Y2Fe3CoB4 (C222)

Y2Fe3CoB4 was built from YCo2B2 (I4/mmm) by replacing 75% of the Co by Fe in an ordered pattern.

Method
We optimised the atoms and lattice with plane-wave PBEsol in VASP, keeping the symmetry. For comparison we relaxed it with the machine-learned potential MACE-MPA-0.

Computing times, on virtual CPUs of a shared server
Method | k-points | One run
PBEsol (VASP) | 7×8×8 | 4.9 min on 4 CPUs
MACE-MPA-0 | n/a | under 1 s on 1 CPU
One run is the wall time to compute the 10-atom cell from scratch, at fixed geometry with those k-points, plus any analysis of its bands, orbitals and charges, which differs between methods.

The density of states is a broadened average over interpolated bands, and can be 20% or more from the value at the Fermi level itself. The spins were started parallel, and another order may lie lower.

Structure
{"space_group": "C222 (No. 21)", "abc_angstrom": [5.058, 9.194, 5.057], "angles": [90, 90, 90], "sites": [["B", "8l", 0.2508, 0.0919, 0.2507], ["Fe", "2d", 0, 0, 0.5], ["Fe", "2b", 0, 0.5, 0], ["Fe", "2c", 0, 0.5, 0.5], ["Co", "2a", 0, 0, 0], ["Y", "4k", 0.25, 0.75, 0.2495]]}

Properties
Formation energy (eV/atom): PBEsol gives −0.530, MACE-MPA-0 gives −0.483
Spin moment per atom (μB): PBEsol gives 0.07
Volume per atom (Å³): PBEsol gives 11.76, MACE-MPA-0 gives 12.28
Bulk modulus (GPa): MACE-MPA-0 gives 143
Density of states within 0.4 eV of E_F (states/eV per atom): PBEsol gives 0.69

It has no band gap in PBEsol, and the states at the Fermi level are mainly Fe d.

Stability
At 0 K, MACE-MPA-0 finds no imaginary vibration in a supercell of 80 atoms.